Relaxed structures: Na2PtSe2

Films of Na2PtSe2 with (100) faces were cut to different thicknesses. Each has the bulk's composition, and bare surfaces. The in-plane lattice was held at the bulk's, and all atoms relaxed.

Na2PtSe2 (Cmc21), relaxed in r2SCAN:
{"group": "Cmc2_1", "cell": {"a": 3.709, "b": 10.746, "c": 11.309}, "sites": [["Na", "4a", 0, 0.0617, 0.9984], ["Na", "4a", 0, 0.3252, 0.7703], ["Pt", "4a", 0, 0.3632, 0.1165], ["Se", "4a", 0, 0.051, 0.7375], ["Se", "4a", 0, 0.2225, 0.4955]]}

Na2PtSe2 (Cmc21), relaxed in r2SCAN+rVV10:
{"group": "Cmc2_1", "cell": {"a": 3.697, "b": 10.652, "c": 11.193}, "sites": [["Na", "4a", 0, 0.0609, 0.9991], ["Na", "4a", 0, 0.3268, 0.7706], ["Pt", "4a", 0, 0.3619, 0.1162], ["Se", "4a", 0, 0.0517, 0.7385], ["Se", "4a", 0, 0.2243, 0.4938]]}

The (100) surface of Na2PtSe2 (Cmc21), 3.7 Å film, relaxed in r2SCAN:
20
Lattice="11.3077 0 0 0 10.7468 0 0 0 14.8507" pbc="T T F"
Se 5.382 0.629 6.283
Se 11.036 10.118 6.283
Na 9.892 2.98 6.539
Na 4.238 7.767 6.539
Na 6.488 4.241 6.602
Na 0.834 6.506 6.602
Se 1.627 3.711 7.112
Se 7.281 7.036 7.112
Pt 9.198 0.33 7.342
Pt 3.544 10.416 7.342
Pt 3.544 5.043 7.508
Pt 9.198 5.704 7.508
Se 7.281 1.663 7.739
Se 1.627 9.084 7.739
Na 0.834 1.133 8.249
Na 6.488 9.614 8.249
Na 4.238 2.393 8.312
Na 9.892 8.353 8.312
Se 11.036 4.744 8.567
Se 5.382 6.002 8.567

The (100) surface of Na2PtSe2 (Cmc21), 3.7 Å film, relaxed in PBEsol:
20
Lattice="11.2474 0 0 0 10.7078 0 0 0 14.8507" pbc="T T F"
Se 5.36 0.638 6.306
Se 10.983 10.07 6.306
Na 9.83 2.96 6.512
Na 4.206 7.747 6.512
Na 6.443 4.209 6.585
Na 0.819 6.498 6.585
Se 1.63 3.696 7.101
Se 7.253 7.011 7.101
Pt 9.151 0.32 7.359
Pt 3.527 10.388 7.359
Pt 3.527 5.034 7.492
Pt 9.151 5.674 7.492
Se 7.253 1.657 7.749
Se 1.63 9.05 7.749
Na 0.819 1.145 8.266
Na 4.206 2.394 8.339
Na 9.83 8.314 8.339
Na 6.443 9.563 8.266
Se 10.983 4.716 8.545
Se 5.36 5.992 8.545

The (100) surface of Na2PtSe2 (Cmc21), 5.6 Å film, relaxed in r2SCAN:
30
Lattice="11.3077 0 0 0 10.7468 0 0 0 16.7014" pbc="T T F"
Na 5.434 4.638 6.329
Na 11.088 6.109 6.329
Na 8.596 2.076 6.486
Se 8.37 4.977 6.453
Se 2.717 5.77 6.453
Na 2.942 8.671 6.486
Se 11.249 3.3 6.639
Se 5.596 7.447 6.639
Pt 4.525 1.391 6.861
Pt 10.179 9.356 6.861
Se 3.011 0.316 8.351
Na 0.147 0.954 8.351
Se 6.048 2.403 8.351
Na 2.456 3.519 8.351
Pt 9.747 4.181 8.351
Pt 4.093 6.566 8.351
Na 8.11 7.228 8.351
Se 0.394 8.344 8.351
Na 5.801 9.793 8.351
Se 8.665 10.43 8.351
Pt 4.525 1.391 9.84
Pt 10.179 9.356 9.84
Se 11.249 3.3 10.063
Se 5.596 7.447 10.063
Na 8.596 2.076 10.216
Se 8.37 4.977 10.248
Se 2.717 5.77 10.248
Na 2.942 8.671 10.216
Na 5.434 4.638 10.372
Na 11.088 6.109 10.372

The (100) surface of Na2PtSe2 (Cmc21), 5.6 Å film, relaxed in PBEsol:
30
Lattice="11.2474 0 0 0 10.7078 0 0 0 16.7014" pbc="T T F"
Na 5.309 4.404 6.322
Na 10.933 6.304 6.322
Na 8.676 2.118 6.415
Na 3.052 8.59 6.415
Se 8.252 4.982 6.467
Se 2.628 5.726 6.467
Se 11.231 3.527 6.64
Se 5.607 7.181 6.64
Pt 4.495 1.241 6.876
Pt 10.119 9.467 6.876
Se 2.935 0.211 8.351
Na 0.139 1.14 8.351
Se 6.067 2.174 8.351
Na 2.493 3.459 8.351
Pt 9.677 4.282 8.351
Pt 4.054 6.426 8.351
Na 8.116 7.248 8.351
Se 0.444 8.534 8.351
Na 5.763 9.568 8.351
Se 8.559 10.497 8.351
Pt 4.495 1.241 9.825
Pt 10.119 9.467 9.825
Se 11.231 3.527 10.062
Se 5.607 7.181 10.062
Se 8.252 4.982 10.235
Se 2.628 5.726 10.235
Na 8.676 2.118 10.287
Na 3.052 8.59 10.287
Na 5.309 4.404 10.38
Na 10.933 6.304 10.38

The (100) surface of Na2PtSe2 (Cmc21), 7.4 Å film, relaxed in r2SCAN:
40
Lattice="11.3077 0 0 0 10.7468 0 0 0 18.5522" pbc="T T F"
Se 9.329 3.974 5.499
Se 3.675 6.773 5.499
Na 9.266 1.04 5.813
Na 3.612 9.707 5.813
Na 1.091 4.808 5.919
Na 6.744 5.938 5.919
Se 0.579 1.79 6.675
Se 6.233 8.957 6.675
Pt 10.238 3.379 7.706
Pt 4.585 7.368 7.706
Pt 2.607 1.429 7.838
Pt 8.261 9.318 7.838
Se 4.931 2.065 8.349
Se 10.585 8.682 8.349
Se 8.375 4.778 8.433
Se 2.721 5.969 8.433
Na 7.74 1.874 8.754
Na 2.086 8.873 8.754
Na 11.016 0.642 9.291
Na 5.362 4.731 9.261
Na 11.016 6.016 9.261
Na 5.362 10.104 9.291
Na 2.086 3.5 9.798
Na 7.74 7.247 9.798
Se 2.721 0.596 10.119
Se 8.375 10.151 10.119
Se 10.585 3.309 10.204
Se 4.931 7.438 10.204
Pt 8.261 3.945 10.714
Pt 2.607 6.802 10.714
Pt 4.585 1.995 10.846
Pt 10.238 8.752 10.846
Se 6.233 3.584 11.877
Se 0.579 7.163 11.877
Na 6.744 0.565 12.634
Na 1.091 10.182 12.634
Na 3.612 4.333 12.739
Na 9.266 6.414 12.739
Se 3.675 1.399 13.053
Se 9.329 9.348 13.053

The (100) surface of Na2PtSe2 (Cmc21), 7.4 Å film, relaxed in PBEsol:
40
Lattice="11.2474 0 0 0 10.7078 0 0 0 18.5522" pbc="T T F"
Se 9.318 3.883 5.492
Se 3.694 6.825 5.492
Na 9.158 0.921 5.917
Na 1.13 4.683 5.931
Na 6.753 6.025 5.931
Na 3.534 9.786 5.917
Se 0.589 1.664 6.681
Se 6.212 9.043 6.681
Pt 10.231 3.296 7.674
Pt 4.608 7.411 7.674
Pt 2.56 1.336 7.917
Pt 8.184 9.372 7.917
Se 8.349 4.701 8.293
Se 2.726 6.007 8.293
Se 4.856 2.051 8.396
Se 10.479 8.656 8.396
Na 7.688 1.805 8.82
Na 2.064 8.903 8.82
Na 5.323 4.726 9.202
Na 10.947 5.982 9.202
Na 10.947 0.628 9.35
Na 5.323 10.079 9.35
Na 2.064 3.549 9.732
Na 7.688 7.159 9.732
Se 10.479 3.302 10.156
Se 4.856 7.405 10.156
Se 2.726 0.653 10.259
Se 8.349 10.055 10.259
Pt 8.184 4.018 10.636
Pt 2.56 6.69 10.636
Pt 4.608 2.058 10.879
Pt 10.231 8.65 10.879
Se 6.212 3.689 11.871
Se 0.589 7.018 11.871
Na 6.753 0.671 12.621
Na 3.534 4.433 12.635
Na 9.158 6.275 12.635
Na 1.13 10.036 12.621
Se 3.694 1.471 13.061
Se 9.318 9.237 13.061

The (100) surface of Na2PtSe2 (Cmc21), 7.4 Å film, relaxed in r2SCAN+rVV10:
40
Lattice="11.1947 0 0 0 10.6504 0 0 0 18.5522" pbc="T T F"
Se 9.225 3.918 5.504
Se 3.627 6.732 5.504
Na 9.123 0.972 5.834
Na 3.526 9.678 5.834
Na 1.084 4.76 5.926
Na 6.681 5.89 5.926
Se 0.57 1.72 6.661
Se 6.167 8.93 6.661
Pt 10.145 3.324 7.7
Pt 4.548 7.326 7.7
Pt 2.582 1.387 7.844
Pt 8.179 9.264 7.844
Se 4.889 2.07 8.356
Se 8.299 4.745 8.417
Se 2.701 5.905 8.417
Se 10.487 8.58 8.356
Na 7.683 1.856 8.748
Na 2.086 8.794 8.748
Na 10.923 0.614 9.289
Na 5.325 4.711 9.263
Na 10.923 5.94 9.263
Na 5.325 10.036 9.289
Na 2.086 3.469 9.804
Na 7.683 7.181 9.804
Se 2.701 0.58 10.136
Se 8.299 10.07 10.136
Se 10.487 3.255 10.196
Se 4.889 7.395 10.196
Pt 8.179 3.938 10.708
Pt 2.582 6.712 10.708
Pt 4.548 2.001 10.853
Pt 10.145 8.649 10.853
Se 6.167 3.605 11.891
Se 0.57 7.045 11.891
Na 6.681 0.565 12.626
Na 1.084 10.086 12.626
Na 3.526 4.353 12.718
Na 9.123 6.297 12.718
Se 3.627 1.407 13.049
Se 9.225 9.244 13.049
